Relaxed structures: BiAs7S12

Biaxial strain was applied to BiAs7S12 in the (010) plane. Positive strain is tensile. Indices refer to the conventional cell of the ordered crystal (Pm). The atoms and the rest of the lattice relaxed, so that the only stress is the imposed one.

BiAs7S12 (Pm), -1.6% biaxial strain in the (010) plane, relaxed in r2SCAN+D3(BJ):
{"group": "Pm", "cell": {"a": 10.826, "b": 3.606, "c": 11.167, "beta": 90.85}, "sites": [["As", "1a", 0.4593, 0, 0.8682], ["As", "1a", 0.6718, 0, 0.5623], ["As", "1a", 0.8154, 0, 0.0408], ["As", "1b", 0.1761, 0.5, 0.9539], ["As", "1b", 0.3283, 0.5, 0.4454], ["As", "1b", 0.5403, 0.5, 0.1356], ["As", "1b", 0.9651, 0.5, 0.6333], ["Bi", "1a", 0.0246, 0, 0.344], ["S", "1a", 0.0647, 0, 0.8716], ["S", "1a", 0.1201, 0, 0.5558], ["S", "1a", 0.3819, 0, 0.0544], ["S", "1a", 0.4476, 0, 0.3758], ["S", "1a", 0.6913, 0, 0.2039], ["S", "1a", 0.8168, 0, 0.7118], ["S", "1b", 0.2032, 0.5, 0.2796], ["S", "1b", 0.314, 0.5, 0.7995], ["S", "1b", 0.5577, 0.5, 0.64], ["S", "1b", 0.6233, 0.5, 0.9519], ["S", "1b", 0.8613, 0.5, 0.4561], ["S", "1b", 0.937, 0.5, 0.1162]]}

BiAs7S12 (Pm), -1.6% biaxial strain in the (010) plane, relaxed in rVV10:
{"group": "Pm", "cell": {"a": 10.735, "b": 3.707, "c": 11.368, "beta": 90.68}, "sites": [["As", "1a", 0.4556, 0, 0.8661], ["As", "1a", 0.6686, 0, 0.56], ["As", "1a", 0.82, 0, 0.0379], ["As", "1b", 0.1716, 0.5, 0.9579], ["As", "1b", 0.332, 0.5, 0.4484], ["As", "1b", 0.542, 0.5, 0.1354], ["As", "1b", 0.9643, 0.5, 0.6342], ["Bi", "1a", 0.0268, 0, 0.3437], ["S", "1a", 0.0586, 0, 0.8734], ["S", "1a", 0.1272, 0, 0.5553], ["S", "1a", 0.3754, 0, 0.0528], ["S", "1a", 0.4535, 0, 0.3761], ["S", "1a", 0.6927, 0, 0.2046], ["S", "1a", 0.8155, 0, 0.7141], ["S", "1b", 0.2062, 0.5, 0.2785], ["S", "1b", 0.3098, 0.5, 0.7974], ["S", "1b", 0.5517, 0.5, 0.6386], ["S", "1b", 0.6287, 0.5, 0.9513], ["S", "1b", 0.8575, 0.5, 0.4564], ["S", "1b", 0.9421, 0.5, 0.118]]}

BiAs7S12 (Pm), -0.8% biaxial strain in the (010) plane, relaxed in r2SCAN+D3(BJ):
{"group": "Pm", "cell": {"a": 10.914, "b": 3.596, "c": 11.258, "beta": 90.85}, "sites": [["As", "1a", 0.4598, 0, 0.8699], ["As", "1a", 0.6717, 0, 0.5638], ["As", "1a", 0.8157, 0, 0.0424], ["As", "1b", 0.1763, 0.5, 0.9523], ["As", "1b", 0.3283, 0.5, 0.4437], ["As", "1b", 0.5404, 0.5, 0.1344], ["As", "1b", 0.9646, 0.5, 0.6318], ["Bi", "1a", 0.0247, 0, 0.3453], ["S", "1a", 0.0652, 0, 0.8708], ["S", "1a", 0.1187, 0, 0.5555], ["S", "1a", 0.3829, 0, 0.0546], ["S", "1a", 0.4473, 0, 0.3752], ["S", "1a", 0.691, 0, 0.2028], ["S", "1a", 0.817, 0, 0.7105], ["S", "1b", 0.2027, 0.5, 0.2804], ["S", "1b", 0.3147, 0.5, 0.8009], ["S", "1b", 0.5581, 0.5, 0.6409], ["S", "1b", 0.6223, 0.5, 0.952], ["S", "1b", 0.862, 0.5, 0.4558], ["S", "1b", 0.9368, 0.5, 0.1167]]}

BiAs7S12 (Pm), -0.8% biaxial strain in the (010) plane, relaxed in rVV10:
{"group": "Pm", "cell": {"a": 10.822, "b": 3.693, "c": 11.46, "beta": 90.68}, "sites": [["As", "1a", 0.4561, 0, 0.8677], ["As", "1a", 0.6686, 0, 0.5617], ["As", "1a", 0.8201, 0, 0.0399], ["As", "1b", 0.1717, 0.5, 0.956], ["As", "1b", 0.3319, 0.5, 0.4465], ["As", "1b", 0.5419, 0.5, 0.1342], ["As", "1b", 0.964, 0.5, 0.6326], ["Bi", "1a", 0.0267, 0, 0.3449], ["S", "1a", 0.0588, 0, 0.8727], ["S", "1a", 0.1259, 0, 0.5548], ["S", "1a", 0.3763, 0, 0.0529], ["S", "1a", 0.4534, 0, 0.3758], ["S", "1a", 0.6923, 0, 0.2038], ["S", "1a", 0.8158, 0, 0.713], ["S", "1b", 0.2057, 0.5, 0.2792], ["S", "1b", 0.3107, 0.5, 0.7985], ["S", "1b", 0.5518, 0.5, 0.6393], ["S", "1b", 0.6279, 0.5, 0.9517], ["S", "1b", 0.8581, 0.5, 0.4563], ["S", "1b", 0.9422, 0.5, 0.1184]]}

BiAs7S12 (Pm), +0.8% biaxial strain in the (010) plane, relaxed in r2SCAN+D3(BJ):
{"group": "Pm", "cell": {"a": 11.09, "b": 3.577, "c": 11.439, "beta": 90.85}, "sites": [["As", "1a", 0.4602, 0, 0.8731], ["As", "1a", 0.6715, 0, 0.5666], ["As", "1a", 0.8159, 0, 0.0457], ["As", "1b", 0.1766, 0.5, 0.9495], ["As", "1b", 0.3278, 0.5, 0.4405], ["As", "1b", 0.5409, 0.5, 0.1322], ["As", "1b", 0.9636, 0.5, 0.6288], ["Bi", "1a", 0.025, 0, 0.3477], ["S", "1a", 0.0665, 0, 0.8693], ["S", "1a", 0.116, 0, 0.5548], ["S", "1a", 0.3852, 0, 0.055], ["S", "1a", 0.446, 0, 0.374], ["S", "1a", 0.6904, 0, 0.2009], ["S", "1a", 0.8175, 0, 0.7077], ["S", "1b", 0.2015, 0.5, 0.2821], ["S", "1b", 0.3162, 0.5, 0.8037], ["S", "1b", 0.5593, 0.5, 0.6428], ["S", "1b", 0.6205, 0.5, 0.9525], ["S", "1b", 0.8635, 0.5, 0.4552], ["S", "1b", 0.936, 0.5, 0.1178]]}

BiAs7S12 (Pm), +0.8% biaxial strain in the (010) plane, relaxed in rVV10:
{"group": "Pm", "cell": {"a": 10.997, "b": 3.67, "c": 11.645, "beta": 90.68}, "sites": [["As", "1a", 0.4571, 0, 0.871], ["As", "1a", 0.6686, 0, 0.5649], ["As", "1a", 0.8201, 0, 0.0439], ["As", "1b", 0.1721, 0.5, 0.9524], ["As", "1b", 0.3316, 0.5, 0.443], ["As", "1b", 0.5418, 0.5, 0.132], ["As", "1b", 0.9633, 0.5, 0.6295], ["Bi", "1a", 0.0267, 0, 0.3472], ["S", "1a", 0.0595, 0, 0.8713], ["S", "1a", 0.123, 0, 0.5538], ["S", "1a", 0.3784, 0, 0.0531], ["S", "1a", 0.4528, 0, 0.375], ["S", "1a", 0.6915, 0, 0.2024], ["S", "1a", 0.8164, 0, 0.7105], ["S", "1b", 0.2045, 0.5, 0.2808], ["S", "1b", 0.3125, 0.5, 0.801], ["S", "1b", 0.5527, 0.5, 0.6408], ["S", "1b", 0.6262, 0.5, 0.9524], ["S", "1b", 0.8594, 0.5, 0.4558], ["S", "1b", 0.9419, 0.5, 0.1192]]}

BiAs7S12 (Pm), +1.6% biaxial strain in the (010) plane, relaxed in r2SCAN+D3(BJ):
{"group": "Pm", "cell": {"a": 11.178, "b": 3.569, "c": 11.53, "beta": 90.85}, "sites": [["As", "1a", 0.4604, 0, 0.8746], ["As", "1a", 0.6715, 0, 0.5678], ["As", "1a", 0.8161, 0, 0.0472], ["As", "1b", 0.1768, 0.5, 0.9485], ["As", "1b", 0.3275, 0.5, 0.4391], ["As", "1b", 0.541, 0.5, 0.1311], ["As", "1b", 0.9631, 0.5, 0.6272], ["Bi", "1a", 0.0251, 0, 0.3488], ["S", "1a", 0.0673, 0, 0.8689], ["S", "1a", 0.1146, 0, 0.5543], ["S", "1a", 0.3864, 0, 0.0552], ["S", "1a", 0.4451, 0, 0.3734], ["S", "1a", 0.6901, 0, 0.1998], ["S", "1a", 0.8179, 0, 0.7061], ["S", "1b", 0.2009, 0.5, 0.2831], ["S", "1b", 0.3167, 0.5, 0.8054], ["S", "1b", 0.5603, 0.5, 0.6438], ["S", "1b", 0.6194, 0.5, 0.9527], ["S", "1b", 0.8643, 0.5, 0.4547], ["S", "1b", 0.9354, 0.5, 0.1184]]}

BiAs7S12 (Pm), +1.6% biaxial strain in the (010) plane, relaxed in rVV10:
{"group": "Pm", "cell": {"a": 11.084, "b": 3.66, "c": 11.737, "beta": 90.68}, "sites": [["As", "1a", 0.4576, 0, 0.8726], ["As", "1a", 0.6687, 0, 0.5663], ["As", "1a", 0.82, 0, 0.0458], ["As", "1b", 0.1723, 0.5, 0.9508], ["As", "1b", 0.3312, 0.5, 0.4413], ["As", "1b", 0.5418, 0.5, 0.131], ["As", "1b", 0.9629, 0.5, 0.6279], ["Bi", "1a", 0.0267, 0, 0.3482], ["S", "1a", 0.0601, 0, 0.8706], ["S", "1a", 0.1216, 0, 0.5533], ["S", "1a", 0.3795, 0, 0.0533], ["S", "1a", 0.4522, 0, 0.3746], ["S", "1a", 0.6911, 0, 0.2016], ["S", "1a", 0.8168, 0, 0.7091], ["S", "1b", 0.2039, 0.5, 0.2815], ["S", "1b", 0.3134, 0.5, 0.8023], ["S", "1b", 0.5533, 0.5, 0.6416], ["S", "1b", 0.6253, 0.5, 0.9528], ["S", "1b", 0.8601, 0.5, 0.4555], ["S", "1b", 0.9415, 0.5, 0.1196]]}

BiAs7S12 (Pm), +1.6% biaxial strain in the (010) plane, other dimensions held, relaxed in r2SCAN+D3(BJ):
{"group": "Pm", "cell": {"a": 11.178, "b": 3.586, "c": 11.53, "beta": 90.85}, "sites": [["As", "1a", 0.4605, 0, 0.8747], ["As", "1a", 0.6721, 0, 0.5677], ["As", "1a", 0.8154, 0, 0.0472], ["As", "1b", 0.1774, 0.5, 0.9486], ["As", "1b", 0.3268, 0.5, 0.4392], ["As", "1b", 0.5407, 0.5, 0.1312], ["As", "1b", 0.9635, 0.5, 0.627], ["Bi", "1a", 0.025, 0, 0.3485], ["S", "1a", 0.0681, 0, 0.8693], ["S", "1a", 0.1147, 0, 0.554], ["S", "1a", 0.3863, 0, 0.0552], ["S", "1a", 0.4442, 0, 0.3738], ["S", "1a", 0.6894, 0, 0.1998], ["S", "1a", 0.8187, 0, 0.7058], ["S", "1b", 0.2004, 0.5, 0.2831], ["S", "1b", 0.3172, 0.5, 0.8055], ["S", "1b", 0.5613, 0.5, 0.6437], ["S", "1b", 0.6192, 0.5, 0.9528], ["S", "1b", 0.8646, 0.5, 0.4546], ["S", "1b", 0.9345, 0.5, 0.1182]]}

BiAs7S12 (Pm), +1.6% biaxial strain in the (010) plane, other dimensions held, relaxed in rVV10:
{"group": "Pm", "cell": {"a": 11.084, "b": 3.681, "c": 11.737, "beta": 90.68}, "sites": [["As", "1a", 0.4577, 0, 0.8728], ["As", "1a", 0.6691, 0, 0.5662], ["As", "1a", 0.8196, 0, 0.0458], ["As", "1b", 0.1728, 0.5, 0.951], ["As", "1b", 0.3307, 0.5, 0.4415], ["As", "1b", 0.5416, 0.5, 0.131], ["As", "1b", 0.9632, 0.5, 0.6277], ["Bi", "1a", 0.0265, 0, 0.3481], ["S", "1a", 0.0609, 0, 0.8712], ["S", "1a", 0.1216, 0, 0.5531], ["S", "1a", 0.3796, 0, 0.0534], ["S", "1a", 0.4512, 0, 0.375], ["S", "1a", 0.6904, 0, 0.2014], ["S", "1a", 0.8175, 0, 0.7087], ["S", "1b", 0.2033, 0.5, 0.2818], ["S", "1b", 0.3139, 0.5, 0.8027], ["S", "1b", 0.5544, 0.5, 0.6414], ["S", "1b", 0.625, 0.5, 0.9528], ["S", "1b", 0.8604, 0.5, 0.4552], ["S", "1b", 0.9406, 0.5, 0.1194]]}
